Relaxed structures from a DFT study of Ba on Si's site in GeSi (F-43m)

They can include metastable forms and reference structures, such as a clean host or a free molecule. Learned potentials proposed many of the starting structures, and made any amorphous part.

A periodic cell (BaGe27Si26, charge -2), relaxed in r2SCAN:
54
Lattice="-8.3202 0 8.3202 0 8.3202 8.3202 -8.3202 8.3202 0" pbc="T T T"
Ge -2.848 5.554 2.77
Ge -0.746 3.451 3.55
Si -6.887 6.923 4.077
Si -9.667 9.556 4.103
Si -4.132 4.096 4.185
Ge -5.547 5.554 5.466
Ge -8.289 8.219 5.517
Ge -11.106 10.903 5.531
Ge -5.533 11.009 5.511
Ge -8.319 13.878 5.628
Si -6.949 4.2 6.841
Si -9.716 6.892 6.921
Si -4.139 6.897 6.91
Si -6.951 9.66 6.911
Si -9.759 12.417 6.876
Si -12.534 9.555 6.969
Ge -4.77 3.452 7.567
Ge -8.33 5.516 8.306
Ge -11.119 8.219 8.349
Ge -5.534 8.281 8.297
Ge -2.731 11 8.312
Ge -8.345 11.056 8.291
Ge -5.542 13.807 8.315
Ge -11.011 13.878 8.316
Ge -16.431 8.372 8.526
Si -9.792 4.199 9.688
Si -6.933 6.913 9.704
Si -4.142 9.65 9.718
Si -9.725 9.66 9.686
Ba -15.238 10.92 9.719
Si -6.937 12.419 9.699
Si -12.385 12.543 9.739
Si -9.619 15.248 9.652
Si -12.559 6.923 9.752
Ge -14.058 8.359 10.898
Ge -8.339 8.281 11.104
Ge -11.125 11.009 11.103
Ge -5.534 11.045 11.102
Ge -8.322 13.807 11.093
Ge -13.844 13.86 11.113
Ge -11.065 16.527 11.052
Si -12.55 9.551 12.406
Si -9.725 6.897 12.499
Si -6.917 9.649 12.494
Si -9.693 12.395 12.477
Si -12.456 15.212 12.499
Si -15.217 12.544 12.574
Ge -11.092 8.322 13.866
Ge -8.324 10.998 13.905
Ge -11.086 13.778 13.87
Ge -13.904 16.527 13.891
Si -9.627 9.543 15.33
Si -12.48 12.395 15.263
Si -15.301 15.248 15.338

A periodic cell (BaGe27Si26), relaxed in r2SCAN:
54
Lattice="-8.3202 0 8.3202 0 8.3202 8.3202 -8.3202 8.3202 0" pbc="T T T"
Ge -2.836 5.601 2.776
Ge -0.55 3.1 3.324
Si -4.178 4.164 4.148
Si -6.928 6.96 4.064
Si -9.778 9.546 4.235
Ge -5.552 5.634 5.456
Ge -5.54 10.998 5.519
Ge -2.808 2.776 5.585
Ge -8.295 8.231 5.573
Ge -8.324 13.929 5.618
Si -6.913 4.207 6.786
Si -9.705 6.843 6.938
Si -4.135 6.94 6.905
Si -12.453 9.509 6.914
Si -6.941 9.667 6.937
Si -9.694 12.487 6.955
Ge -4.909 3.207 7.677
Ge -8.3 5.471 8.336
Ge -5.539 8.276 8.313
Ge -2.747 10.999 8.31
Ge -8.322 11.057 8.319
Ge -5.537 13.806 8.308
Ge -11 13.962 8.323
Ge -11.066 8.211 8.363
Ge -16.438 8.378 8.514
Si -9.826 4.185 9.722
Si -12.565 6.93 9.73
Si -6.932 6.901 9.705
Si -9.703 9.665 9.7
Si -4.162 9.668 9.714
Ba -15.197 10.902 9.67
Si -6.935 12.446 9.708
Si -12.333 12.534 9.679
Si -9.609 15.288 9.699
Ge -14.056 8.363 10.89
Ge -8.323 8.275 11.1
Ge -11.12 11.003 11.096
Ge -5.545 11.056 11.095
Ge -13.885 13.791 11.074
Ge -8.332 13.814 11.103
Ge -11.118 16.553 11.07
Si -12.563 9.561 12.391
Si -9.729 6.934 12.502
Si -6.923 9.664 12.479
Si -9.703 12.401 12.475
Si -12.484 15.164 12.477
Si -15.278 12.509 12.606
Ge -13.904 16.533 13.846
Ge -11.093 8.36 13.861
Ge -8.325 11.002 13.89
Ge -11.095 13.77 13.867
Si -9.62 9.562 15.335
Si -12.484 12.396 15.256
Si -15.276 15.259 15.344

A periodic cell (BaGe27Si26, charge -1, atomic moments summing to 0.5 μB), relaxed in r2SCAN:
54
Lattice="-8.3202 0 8.3202 0 8.3202 8.3202 -8.3202 8.3202 0" pbc="T T T"
Ge -2.848 5.584 2.773
Ge -0.676 3.325 3.463
Si -6.9 6.931 4.069
Si -9.698 9.542 4.144
Si -4.147 4.126 4.17
Ge -5.544 5.585 5.466
Ge -8.285 8.219 5.539
Ge -11.096 10.991 5.541
Ge -5.536 11.003 5.516
Ge -8.322 13.908 5.626
Si -6.937 4.205 6.816
Si -9.711 6.873 6.926
Si -4.138 6.918 6.907
Si -12.492 9.542 6.94
Si -6.946 9.66 6.923
Si -9.724 12.446 6.911
Ge -4.857 3.326 7.637
Ge -8.318 5.498 8.319
Ge -5.536 8.278 8.306
Ge -2.739 10.999 8.312
Ge -8.332 11.054 8.306
Ge -5.538 13.806 8.311
Ge -11.012 13.909 8.313
Ge -11.095 8.22 8.353
Ge -16.437 8.368 8.522
Si -9.817 4.204 9.699
Si -12.564 6.93 9.738
Si -6.931 6.907 9.705
Si -9.713 9.661 9.692
Si -4.149 9.656 9.718
Ba -15.244 10.909 9.712
Si -6.932 12.429 9.703
Si -12.363 12.537 9.714
Si -9.616 15.254 9.669
Ge -14.059 8.36 10.893
Ge -8.33 8.278 11.102
Ge -11.121 11.004 11.099
Ge -5.536 11.049 11.1
Ge -13.863 13.826 11.095
Ge -8.325 13.806 11.097
Ge -11.087 16.533 11.055
Si -12.558 9.557 12.397
Si -9.727 6.917 12.5
Si -6.918 9.657 12.487
Si -9.699 12.398 12.476
Si -12.47 15.192 12.488
Si -15.242 12.535 12.597
Ge -11.093 8.341 13.863
Ge -8.325 10.999 13.897
Ge -11.089 13.777 13.867
Ge -13.902 16.534 13.872
Si -9.624 9.553 15.333
Si -12.479 12.397 15.258
Si -15.286 15.254 15.343

A periodic cell (BaGe64Si63, charge -2), relaxed in r2SCAN:
128
Lattice="-11.0936 0 11.0936 0 11.0936 11.0936 -11.0936 11.0936 0" pbc="T T T"
Ge -5.538 2.759 2.782
Ge -2.843 5.603 2.76
Ge -5.586 8.329 2.776
Ge -0.74 3.498 3.526
Si -9.66 9.71 4.111
Si -12.467 12.389 4.143
Si -4.135 4.136 4.17
Si -6.927 6.907 4.167
Ge -8.317 8.329 5.507
Ge -2.774 8.313 5.545
Ge -11.064 11.038 5.532
Ge -13.864 13.772 5.538
Ge -8.3 13.823 5.524
Ge -8.312 2.759 5.557
Ge -5.542 5.506 5.551
Si -4.161 6.917 6.932
Si -9.714 6.981 6.883
Si -12.48 9.698 6.928
Si -6.931 9.699 6.922
Si -15.257 12.433 6.93
Si -9.716 12.47 6.918
Si -12.494 15.23 6.899
Si -6.923 4.136 6.959
Ge -8.335 5.602 8.25
Ge -11.101 8.315 8.309
Ge -5.549 8.312 8.319
Ge -13.871 11.07 8.316
Ge -8.323 11.085 8.306
Ge -16.649 13.772 8.323
Ge -11.107 13.855 8.305
Ge -5.543 13.857 8.319
Ge -13.874 16.597 8.312
Ge -8.323 16.626 8.317
Ge -11.099 19.423 8.359
Si -9.738 4.239 9.617
Si -12.497 6.934 9.691
Si -6.933 6.926 9.705
Si -15.258 9.697 9.707
Si -9.709 9.702 9.699
Si -4.151 9.699 9.701
Si -18.043 12.389 9.721
Si -12.488 12.468 9.698
Si -6.932 12.466 9.703
Si -15.287 15.23 9.692
Si -9.714 15.236 9.698
Si -12.49 17.998 9.697
Ge -7.569 3.498 10.35
Ge -11.112 5.568 11.076
Ge -13.877 8.314 11.088
Ge -8.316 8.321 11.088
Ge -16.653 11.038 11.122
Ge -11.097 11.085 11.09
Ge -5.535 11.085 11.093
Ge -2.746 13.82 11.078
Ge -13.88 13.855 11.079
Ge -8.317 13.855 11.089
Ge -11.095 16.621 11.092
Ge -5.546 16.628 11.093
Ge -16.571 16.698 11.107
Ge -13.828 19.423 11.087
Ge -8.322 19.405 11.095
Ge -22.054 11.131 11.227
Si -12.433 20.803 12.432
Si -12.569 4.239 12.451
Si -9.708 6.94 12.479
Si -15.305 6.98 12.474
Si -18.075 9.711 12.527
Si -12.487 9.702 12.478
Si -6.927 9.703 12.481
Si -15.268 12.47 12.471
Si -9.708 12.474 12.479
Si -4.147 12.468 12.488
Ba -20.797 13.643 12.483
Si -12.489 15.236 12.472
Si -6.927 15.238 12.484
Si -17.936 15.339 12.517
Si -9.708 18.012 12.479
Si -15.202 18.077 12.485
Ge -19.539 11.133 13.74
Ge -13.854 22.129 13.837
Ge -11.098 8.32 13.872
Ge -13.88 11.085 13.864
Ge -8.32 11.084 13.867
Ge -16.663 13.822 13.886
Ge -11.098 13.855 13.869
Ge -13.87 16.625 13.864
Ge -8.32 16.621 13.867
Ge -19.394 16.67 13.886
Ge -16.631 19.409 13.872
Ge -11.092 19.405 13.864
Si -18.072 12.375 15.207
Si -15.26 15.231 15.245
Si -12.477 18.011 15.246
Si -12.481 6.926 15.254
Si -15.264 9.699 15.256
Si -9.706 9.703 15.261
Si -12.484 12.466 15.256
Si -6.93 12.467 15.257
Si -9.704 15.238 15.26
Si -20.762 15.34 15.345
Si -18.009 18.03 15.27
Si -15.251 20.792 15.251
Ge -16.642 11.098 16.637
Ge -13.868 13.857 16.644
Ge -16.638 16.614 16.642
Ge -11.094 16.628 16.641
Ge -19.407 19.41 16.65
Ge -13.867 19.394 16.637
Ge -16.64 22.164 16.641
Ge -11.093 11.085 16.652
Ge -22.172 16.698 16.71
Si -12.485 9.7 18.037
Si -15.252 12.465 18.028
Si -9.699 12.467 18.041
Si -18.036 15.231 18.021
Si -12.467 15.23 18.035
Si -15.253 18.009 18.027
Si -18.029 20.793 18.03
Si -20.794 18.078 18.077
Ge -13.863 11.099 19.418
Ge -11.11 13.819 19.441
Ge -13.868 16.612 19.413
Ge -16.643 19.394 19.414
Ge -19.444 22.129 19.428
Si -15.245 15.23 20.813
Si -18.035 18.011 20.804
Si -20.848 20.802 20.849
Si -12.43 12.372 20.851

A periodic cell (BaGe64Si63), relaxed in r2SCAN:
128
Lattice="-11.0936 0 11.0936 0 11.0936 11.0936 -11.0936 11.0936 0" pbc="T T T"
Ge -5.545 5.542 0
Ge -5.551 2.777 2.776
Ge -8.323 5.551 2.771
Ge -11.096 8.323 2.778
Ge -5.574 8.348 2.773
Ge -0.571 3.18 3.349
Si -9.672 9.729 4.109
Si -4.166 4.177 4.155
Si -6.936 6.942 4.157
Si -12.56 12.34 4.243
Ge -8.317 2.779 5.543
Ge -11.093 5.546 5.547
Ge -5.545 5.556 5.545
Ge -8.319 8.357 5.512
Ge -8.311 13.825 5.535
Ge -2.787 2.785 5.563
Ge -11.056 11.038 5.573
Ge -16.64 11.096 5.551
Si -6.938 4.18 6.924
Si -4.159 6.949 6.932
Si -9.722 7.001 6.879
Si -12.49 9.694 6.947
Si -6.931 9.729 6.917
Si -15.259 12.495 6.939
Si -9.715 12.482 6.94
Si -12.474 15.271 6.941
Ge -8.309 5.657 8.234
Ge -5.55 2.786 8.322
Ge -2.773 5.554 8.319
Ge -11.096 8.317 8.333
Ge -5.537 8.354 8.31
Ge -0.001 8.351 8.35
Ge -13.872 11.096 8.319
Ge -8.319 11.096 8.319
Ge -11.096 13.87 8.324
Ge -5.545 13.866 8.319
Ge -8.32 16.638 8.32
Si -9.683 4.249 9.574
Si -17.966 12.335 9.65
Si -12.479 6.912 9.708
Si -6.923 6.976 9.696
Si -15.242 9.691 9.7
Si -9.71 9.717 9.706
Si -4.145 9.73 9.704
Si -12.484 12.484 9.704
Si -6.932 12.483 9.707
Si -15.246 15.273 9.712
Si -9.708 15.258 9.708
Si -12.477 18.035 9.708
Ge -7.685 3.255 10.46
Ge -11.076 5.535 11.109
Ge -5.458 5.66 11.083
Ge -19.409 8.321 11.091
Ge -13.853 8.314 11.093
Ge -8.319 8.334 11.093
Ge -2.733 8.362 11.091
Ge -16.616 11.034 11.135
Ge -11.093 11.1 11.094
Ge -5.545 11.096 11.095
Ge -2.757 13.826 11.088
Ge -13.863 13.872 11.091
Ge -8.318 13.867 11.091
Ge -11.092 16.644 11.094
Ge -22.054 11.147 11.224
Si -12.425 20.824 12.447
Si -12.594 4.232 12.501
Si -9.706 6.949 12.479
Si -15.298 6.987 12.468
Si -18.075 9.722 12.52
Si -12.48 9.717 12.477
Si -6.932 9.716 12.484
Si -15.248 12.482 12.472
Si -9.707 12.489 12.48
Si -4.165 12.482 12.49
Ba -20.762 13.651 12.453
Si -17.892 15.344 12.457
Si -12.479 15.26 12.479
Si -6.936 15.259 12.482
Si -9.708 18.035 12.479
Si -15.195 18.099 12.493
Ge -19.541 11.143 13.737
Ge -8.337 5.532 13.849
Ge -2.796 11.039 13.832
Ge -13.935 5.641 13.878
Ge -11.091 8.335 13.865
Ge -5.557 8.316 13.87
Ge -13.868 11.095 13.868
Ge -8.32 11.1 13.866
Ge -16.652 13.828 13.873
Ge -11.095 13.869 13.867
Ge -13.867 16.641 13.867
Si -18.082 12.397 15.195
Si -15.26 15.246 15.242
Si -12.485 6.972 15.26
Si -15.267 9.724 15.254
Si -9.702 9.717 15.255
Si -12.479 12.483 15.253
Si -6.931 12.484 15.256
Si -9.706 15.26 15.251
Si -18.029 18.005 15.25
Si -12.478 18.025 15.252
Si -15.268 20.788 15.264
Si -20.821 15.327 15.375
Ge -13.872 8.35 16.646
Ge -8.316 8.315 16.628
Ge -16.646 11.126 16.631
Ge -11.092 11.097 16.642
Ge -13.865 13.867 16.64
Ge -16.641 16.621 16.639
Ge -13.87 19.4 16.642
Ge -11.102 5.645 16.714
Si -12.481 9.727 18.04
Si -15.252 12.483 18.026
Si -9.696 12.482 18.022
Si -18.038 15.245 18.019
Si -12.466 15.245 18.035
Si -15.253 18.013 18.027
Si -18.019 20.786 18.017
Si -20.787 18.086 18.074
Ge -8.358 11.036 19.393
Ge -13.857 11.128 19.42
Ge -11.096 13.827 19.428
Ge -13.865 16.619 19.415
Ge -16.639 19.397 19.413
Si -15.244 15.242 20.813
Si -18.029 18.022 20.804
Si -12.421 12.397 20.857
Si -20.838 20.816 20.851

A periodic cell (BaGe64Si63, charge -1, atomic moments summing to 0.5 μB), relaxed in r2SCAN:
128
Lattice="-11.0936 0 11.0936 0 11.0936 11.0936 -11.0936 11.0936 0" pbc="T T T"
Ge -5.545 2.766 2.778
Ge -5.583 8.336 2.775
Ge -0.677 3.378 3.457
Si -9.665 9.713 4.11
Si -4.151 4.153 4.162
Si -6.931 6.919 4.162
Si -12.5 12.364 4.175
Ge -8.316 2.766 5.549
Ge -8.318 8.337 5.51
Ge -2.778 8.329 5.55
Ge -11.059 11.036 5.547
Ge -13.863 13.819 5.541
Ge -8.307 13.819 5.528
Ge -5.544 5.526 5.55
Si -6.932 4.153 6.943
Si -4.16 6.929 6.933
Si -9.718 6.986 6.882
Si -12.485 9.694 6.934
Si -6.932 9.71 6.919
Si -15.257 12.467 6.93
Si -9.716 12.472 6.927
Si -12.483 15.246 6.918
Ge -8.323 5.624 8.246
Ge -11.098 8.315 8.32
Ge -5.544 8.329 8.315
Ge -13.874 11.08 8.313
Ge -8.322 11.088 8.312
Ge -16.647 13.819 8.323
Ge -11.101 13.859 8.314
Ge -5.545 13.86 8.319
Ge -13.872 16.615 8.315
Ge -8.322 16.631 8.319
Ge -11.1 19.431 8.355
Si -9.716 4.242 9.598
Si -12.489 6.923 9.699
Si -6.929 6.948 9.702
Si -15.252 9.694 9.703
Si -9.71 9.708 9.704
Si -4.148 9.71 9.702
Si -18.011 12.364 9.688
Si -12.488 12.473 9.699
Si -6.932 12.472 9.704
Si -15.269 15.246 9.703
Si -9.712 15.246 9.703
Si -12.487 18.012 9.7
Ge -7.639 3.378 10.415
Ge -11.094 5.553 11.092
Ge -5.473 5.626 11.097
Ge -13.866 8.315 11.09
Ge -8.318 8.325 11.091
Ge -16.639 11.035 11.128
Ge -11.096 11.092 11.091
Ge -5.54 11.088 11.092
Ge -2.752 13.82 11.083
Ge -13.873 13.859 11.086
Ge -8.318 13.859 11.089
Ge -11.095 16.632 11.092
Ge -5.545 16.63 11.093
Ge -13.832 19.431 11.087
Ge -8.319 19.407 11.092
Ge -22.057 11.13 11.225
Si -12.433 20.805 12.436
Si -12.587 4.242 12.471
Si -9.707 6.944 12.48
Si -15.305 6.985 12.47
Si -18.076 9.713 12.522
Si -12.483 9.709 12.477
Si -6.93 9.709 12.481
Si -15.26 12.472 12.471
Si -9.708 12.481 12.479
Si -4.156 12.471 12.488
Ba -20.799 13.635 12.482
Si -12.484 15.246 12.475
Si -6.932 15.246 12.482
Si -17.918 15.338 12.493
Si -9.708 18.021 12.479
Si -15.203 18.082 12.489
Ge -19.541 11.131 13.739
Ge -13.87 22.127 13.831
Ge -13.941 5.624 13.864
Ge -8.319 5.553 13.869
Ge -11.096 8.326 13.87
Ge -13.874 11.088 13.866
Ge -8.321 11.09 13.866
Ge -16.659 13.82 13.88
Ge -11.099 13.859 13.869
Ge -13.869 16.631 13.865
Ge -8.322 16.63 13.865
Ge -16.642 19.409 13.87
Ge -11.096 19.406 13.867
Si -18.079 12.38 15.201
Si -15.262 15.236 15.242
Si -12.478 18.014 15.249
Si -12.485 6.947 15.258
Si -15.267 9.709 15.255
Si -9.705 9.708 15.257
Si -12.483 12.471 15.255
Si -6.931 12.473 15.256
Si -9.706 15.245 15.255
Si -18.019 18.018 15.261
Si -15.258 20.788 15.257
Si -20.788 15.338 15.364
Ge -16.645 11.108 16.635
Ge -11.095 11.087 16.648
Ge -13.868 13.86 16.642
Ge -16.64 16.616 16.64
Ge -11.094 16.63 16.641
Ge -19.409 19.409 16.64
Ge -13.868 19.394 16.639
Ge -16.639 22.175 16.642
Ge -11.09 5.625 16.715
Si -12.485 9.711 18.039
Si -15.254 12.472 18.026
Si -9.698 12.471 18.031
Si -18.039 15.236 18.019
Si -12.468 15.234 18.036
Si -15.253 18.01 18.027
Si -18.023 20.788 18.023
Si -20.791 18.082 18.078
Ge -13.862 11.111 19.419
Ge -11.104 13.819 19.435
Ge -13.867 16.615 19.414
Ge -16.642 19.394 19.413
Ge -19.45 22.127 19.411
Si -15.244 15.234 20.812
Si -18.031 18.014 20.803
Si -20.844 20.805 20.849
Si -12.426 12.38 20.855

A periodic cell (BaGe64Si63, charge -2), relaxed in r2SCAN:
128
Lattice="-11.0936 0 11.0936 0 11.0936 11.0936 -11.0936 11.0936 0" pbc="T T T"
Ge -8.326 8.32 0.004
Ge -5.542 2.762 2.778
Ge -2.844 5.596 2.755
Ge -5.579 8.326 2.776
Ge -0.744 3.504 3.52
Si -9.654 9.707 4.114
Si -4.138 4.131 4.165
Si -6.924 6.908 4.168
Si -12.475 12.402 4.154
Ge -5.545 5.505 5.549
Ge -8.318 8.327 5.513
Ge -2.773 8.306 5.544
Ge -11.064 11.045 5.529
Ge -13.869 13.789 5.547
Ge -8.315 2.762 5.551
Ge -5.54 11.094 5.554
Ge -11.077 16.69 5.615
Si -4.161 6.908 6.931
Si -9.713 6.974 6.881
Si -12.479 9.7 6.927
Si -6.926 9.69 6.923
Si -15.255 12.445 6.933
Si -9.711 12.468 6.921
Si -12.488 15.226 6.909
Si -6.927 4.13 6.955
Ge -8.339 5.594 8.251
Ge -11.099 8.318 8.307
Ge -5.55 8.305 8.321
Ge -13.873 11.075 8.314
Ge -8.318 11.083 8.307
Ge -2.78 11.094 8.313
Ge -16.643 13.788 8.321
Ge -11.101 13.856 8.312
Ge -5.543 13.865 8.32
Ge -13.871 16.601 8.316
Ge -8.321 16.637 8.323
Ge -11.097 19.421 8.351
Si -9.742 4.224 9.614
Si -12.495 6.938 9.691
Si -6.931 6.907 9.702
Si -15.259 9.7 9.707
Si -9.706 9.697 9.699
Si -4.153 9.69 9.698
Si -18.034 12.401 9.714
Si -12.485 12.465 9.701
Si -6.929 12.467 9.7
Si -15.277 15.226 9.698
Si -9.711 15.238 9.7
Si -12.489 18.003 9.697
Ge -7.573 3.505 10.349
Ge -11.114 5.569 11.074
Ge -13.88 8.319 11.088
Ge -8.31 8.314 11.083
Ge -16.658 11.044 11.124
Ge -11.096 11.082 11.091
Ge -5.536 11.084 11.089
Ge -2.76 13.827 11.066
Ge -13.875 13.856 11.085
Ge -8.316 13.857 11.09
Ge -11.095 16.626 11.091
Ge -5.55 16.638 11.093
Ge -16.573 16.688 11.111
Ge -13.836 19.422 11.09
Ge -22.091 11.135 11.187
Si -12.574 4.227 12.447
Si -12.436 20.8 12.425
Si -9.708 6.938 12.479
Si -15.305 6.975 12.472
Si -18.069 9.706 12.532
Si -12.487 9.697 12.48
Si -6.926 9.697 12.478
Si -15.265 12.468 12.475
Si -9.707 12.471 12.479
Si -4.149 12.467 12.484
Ba -20.801 13.6 12.481
Si -12.486 15.238 12.475
Si -6.928 15.239 12.482
Si -17.932 15.319 12.517
Si -9.707 18.013 12.479
Si -15.202 18.067 12.485
Ge -19.505 11.133 13.773
Ge -13.848 22.139 13.836
Ge -11.104 8.314 13.876
Ge -13.879 11.083 13.868
Ge -8.32 11.081 13.867
Ge -16.651 13.827 13.899
Ge -11.098 13.857 13.87
Ge -13.864 16.637 13.865
Ge -8.32 16.627 13.867
Ge -19.396 16.664 13.886
Ge -16.628 19.411 13.871
Ge -11.09 19.414 13.861
Si -18.053 12.385 15.226
Si -15.253 15.237 15.246
Si -12.472 18.015 15.244
Si -12.484 6.909 15.255
Si -15.263 9.691 15.259
Si -9.708 9.697 15.261
Si -12.486 12.467 15.257
Si -6.93 12.465 15.256
Si -9.704 15.239 15.258
Si -20.765 15.321 15.349
Si -18.011 18.032 15.269
Si -15.249 20.794 15.25
Ge -19.383 13.828 16.63
Ge -13.867 13.865 16.643
Ge -16.637 16.62 16.644
Ge -11.094 16.637 16.637
Ge -13.864 19.399 16.635
Ge -16.637 22.169 16.644
Ge -11.098 11.085 16.651
Ge -19.409 19.411 16.652
Si -12.487 9.691 18.035
Si -15.253 12.471 18.027
Si -9.703 12.468 18.038
Si -18.034 15.236 18.027
Si -12.47 15.237 18.029
Si -15.254 18.016 18.027
Si -18.029 20.795 18.031
Si -20.793 18.068 18.078
Ge -11.123 13.826 19.428
Ge -13.87 16.62 19.411
Ge -16.646 19.399 19.417
Ge -19.445 22.139 19.432
Si -12.452 12.383 20.828
Si -15.251 15.236 20.81
Si -18.036 18.015 20.808
Si -20.855 20.799 20.842

A periodic cell (BaGe64Si63), relaxed in r2SCAN:
128
Lattice="-11.0936 0 11.0936 0 11.0936 11.0936 -11.0936 11.0936 0" pbc="T T T"
Ge -5.55 2.777 2.775
Ge -8.32 5.554 2.774
Ge -2.845 5.635 2.792
Ge -11.09 8.333 2.772
Ge -0.585 3.22 3.361
Si -9.661 9.723 4.116
Si -4.166 4.163 4.161
Si -6.932 6.939 4.161
Si -12.562 12.356 4.243
Ge -8.317 2.779 5.542
Ge -11.091 5.556 5.544
Ge -5.547 5.551 5.546
Ge -8.316 8.353 5.521
Ge -16.638 11.093 5.547
Ge -8.309 13.836 5.541
Ge -2.794 2.774 5.569
Ge -0.017 5.637 5.619
Ge -11.058 11.045 5.564
Si -6.929 4.163 6.928
Si -4.159 6.94 6.931
Si -9.71 6.988 6.883
Si -12.482 9.69 6.944
Si -6.926 9.724 6.918
Si -15.25 12.472 6.932
Si -9.714 12.48 6.938
Si -12.48 15.259 6.94
Ge -8.3 5.641 8.242
Ge -2.771 5.554 8.32
Ge -11.092 8.312 8.329
Ge -5.534 8.352 8.309
Ge -13.866 11.092 8.319
Ge -8.317 11.097 8.317
Ge -16.619 13.861 8.301
Ge -11.095 13.871 8.324
Si -9.687 4.243 9.585
Si -17.953 12.355 9.634
Si -12.483 6.914 9.704
Si -6.917 6.968 9.693
Si -15.244 9.694 9.702
Si -9.709 9.713 9.703
Si -4.143 9.726 9.7
Si -12.482 12.48 9.704
Si -6.933 12.483 9.707
Si -15.245 15.258 9.704
Si -9.709 15.26 9.707
Si -12.48 18.035 9.707
Ge -7.694 3.267 10.469
Ge -11.081 5.544 11.11
Ge -16.642 5.553 11.094
Ge -5.466 5.642 11.076
Ge -19.414 8.332 11.096
Ge -13.859 8.315 11.094
Ge -8.314 8.335 11.088
Ge -2.745 8.356 11.091
Ge -16.625 11.045 11.131
Ge -11.092 11.1 11.094
Ge -5.544 11.096 11.091
Ge -2.766 13.835 11.085
Ge -13.862 13.872 11.091
Ge -8.319 13.873 11.092
Ge -11.093 16.649 11.094
Ge -22.094 11.145 11.181
Si -12.432 20.818 12.438
Si -12.596 4.233 12.502
Si -15.297 6.983 12.473
Si -9.706 6.956 12.48
Si -18.067 9.719 12.525
Si -12.483 9.715 12.477
Si -6.929 9.713 12.484
Si -15.248 12.481 12.471
Si -9.706 12.489 12.48
Si -4.165 12.479 12.488
Ba -20.775 13.595 12.462
Si -17.903 15.337 12.462
Si -12.479 15.26 12.478
Si -6.934 15.259 12.482
Si -9.705 18.034 12.48
Si -15.2 18.084 12.485
Ge -2.789 11.046 13.832
Ge -19.501 11.142 13.776
Ge -8.334 5.545 13.854
Ge -16.662 8.346 13.868
Ge -11.098 8.336 13.871
Ge -5.553 8.313 13.867
Ge -13.87 11.097 13.869
Ge -8.32 11.101 13.866
Ge -16.645 13.837 13.876
Ge -11.095 13.873 13.868
Ge -13.863 16.65 13.865
Si -18.063 12.414 15.215
Si -15.252 15.251 15.241
Si -12.473 18.032 15.247
Si -12.491 6.966 15.265
Si -15.267 9.721 15.257
Si -9.702 9.714 15.256
Si -12.48 12.483 15.253
Si -6.93 12.481 15.256
Si -9.704 15.259 15.252
Si -18.023 18.008 15.258
Si -15.263 20.786 15.258
Si -20.819 15.328 15.371
Ge -8.319 8.316 16.634
Ge -13.875 8.35 16.649
Ge -16.638 11.127 16.64
Ge -11.096 11.097 16.642
Ge -13.866 13.872 16.639
Ge -16.637 16.623 16.643
Ge -13.868 19.404 16.641
Si -12.483 9.722 18.041
Si -15.252 12.489 18.025
Si -9.697 12.48 18.02
Si -18.037 15.249 18.027
Si -12.467 15.25 18.026
Si -15.252 18.017 18.028
Si -18.021 20.788 18.018
Si -20.793 18.079 18.073
Ge -11.095 8.35 19.438
Ge -8.355 11.046 19.398
Ge -13.865 11.13 19.411
Ge -11.101 13.837 19.419
Ge -16.64 13.87 19.414
Ge -19.414 16.648 19.416
Ge -13.869 16.621 19.412
Ge -16.639 19.404 19.413
Si -12.44 12.415 20.836
Si -15.252 15.248 20.812
Si -18.033 18.03 20.807
Si -20.843 20.814 20.843
